Relaxed structures: TiWN2

In TiWN2, every W atom was replaced by Nb or Mo. Each began in the structure of TiWN2, and the atoms and the lattice relaxed within its symmetry.

TiWN2 (Pmm2), relaxed in BLYP (Quantum ESPRESSO):
{"group": "Pmm2", "cell": {"a": 2.828, "b": 2.909, "c": 5.027}, "sites": [["N", "1a", 0, 0, 0.3326], ["N", "1b", 0, 0.5, 0.8309], ["Ti", "1c", 0.5, 0, 0.9986], ["W", "1d", 0.5, 0.5, 0.5046]]}

TiWN2 (Pmm2), relaxed in rSCAN (VASP):
{"group": "Pmm2", "cell": {"a": 2.786, "b": 2.859, "c": 4.942}, "sites": [["N", "1a", 0, 0, 0.3322], ["N", "1b", 0, 0.5, 0.8315], ["Ti", "1c", 0.5, 0, 0.9987], ["W", "1d", 0.5, 0.5, 0.5042]]}

TiWN2 (Pmm2), relaxed in vdW-DF-cx (SIESTA):
{"group": "Pmm2", "cell": {"a": 2.786, "b": 2.855, "c": 4.936}, "sites": [["N", "1a", 0, 0, 0.3313], ["N", "1b", 0, 0.5, 0.8325], ["Ti", "1c", 0.5, 0, 0.9984], ["W", "1d", 0.5, 0.5, 0.5043]]}

TiNbN2 (Pmm2), relaxed in r2SCAN (VASP):
{"group": "Pmm2", "cell": {"a": 2.785, "b": 2.921, "c": 5.074}, "sites": [["N", "1a", 0, 0, 0.3273], ["N", "1b", 0, 0.5, 0.838], ["Nb", "1d", 0.5, 0.5, 0.5052], ["Ti", "1c", 0.5, 0, 0.9961]]}

TiNbN2 (Pmm2), relaxed in rSCAN (VASP):
{"group": "Pmm2", "cell": {"a": 2.78, "b": 2.917, "c": 5.066}, "sites": [["N", "1a", 0, 0, 0.327], ["N", "1b", 0, 0.5, 0.8381], ["Nb", "1d", 0.5, 0.5, 0.5051], ["Ti", "1c", 0.5, 0, 0.9964]]}

TiNbN2 (Pmm2), relaxed in vdW-DF-cx (SIESTA):
{"group": "Pmm2", "cell": {"a": 2.783, "b": 2.911, "c": 5.05}, "sites": [["N", "1a", 0, 0, 0.3266], ["N", "1b", 0, 0.5, 0.8388], ["Nb", "1d", 0.5, 0.5, 0.504], ["Ti", "1c", 0.5, 0, 0.9973]]}

TiMoN2 (Pmm2), relaxed in BLYP (Quantum ESPRESSO):
{"group": "Pmm2", "cell": {"a": 2.805, "b": 2.911, "c": 5.022}, "sites": [["Mo", "1d", 0.5, 0.5, 0.5031], ["N", "1a", 0, 0, 0.3299], ["N", "1b", 0, 0.5, 0.8346], ["Ti", "1c", 0.5, 0, 0.999]]}

TiMoN2 (Pmm2), relaxed in rSCAN (VASP):
{"group": "Pmm2", "cell": {"a": 2.767, "b": 2.861, "c": 4.939}, "sites": [["Mo", "1d", 0.5, 0.5, 0.5028], ["N", "1a", 0, 0, 0.3297], ["N", "1b", 0, 0.5, 0.835], ["Ti", "1c", 0.5, 0, 0.9991]]}

TiMoN2 (Pmm2), relaxed in vdW-DF-cx (SIESTA):
{"group": "Pmm2", "cell": {"a": 2.766, "b": 2.856, "c": 4.929}, "sites": [["Mo", "1d", 0.5, 0.5, 0.5031], ["N", "1a", 0, 0, 0.3292], ["N", "1b", 0, 0.5, 0.8356], ["Ti", "1c", 0.5, 0, 0.9988]]}

TiNbN2 (Pmm2), held on the lattice of TiWN2, relaxed in r2SCAN (VASP):
{"group": "Pmm2", "cell": {"a": 2.789, "b": 2.864, "c": 4.946}, "sites": [["N", "1a", 0, 0, 0.3267], ["N", "1b", 0, 0.5, 0.839], ["Nb", "1d", 0.5, 0.5, 0.5043], ["Ti", "1c", 0.5, 0, 0.9967]]}

TiNbN2 (Pmm2), held on the lattice of TiWN2, relaxed in PBEsol (VASP):
{"group": "Pmm2", "cell": {"a": 2.774, "b": 2.845, "c": 4.918}, "sites": [["N", "1a", 0, 0, 0.3268], ["N", "1b", 0, 0.5, 0.8388], ["Nb", "1d", 0.5, 0.5, 0.5037], ["Ti", "1c", 0.5, 0, 0.9974]]}

TiNbN2 (Pmm2), held on the lattice of TiWN2, relaxed in rSCAN (VASP):
{"group": "Pmm2", "cell": {"a": 2.787, "b": 2.858, "c": 4.946}, "sites": [["N", "1a", 0, 0, 0.3265], ["N", "1b", 0, 0.5, 0.839], ["Nb", "1d", 0.5, 0.5, 0.5043], ["Ti", "1c", 0.5, 0, 0.9969]]}

TiNbN2 (Pmm2), held on the lattice of TiWN2, relaxed in vdW-DF-cx (SIESTA):
{"group": "Pmm2", "cell": {"a": 2.786, "b": 2.855, "c": 4.936}, "sites": [["N", "1a", 0, 0, 0.3258], ["N", "1b", 0, 0.5, 0.8399], ["Nb", "1d", 0.5, 0.5, 0.5035], ["Ti", "1c", 0.5, 0, 0.9975]]}
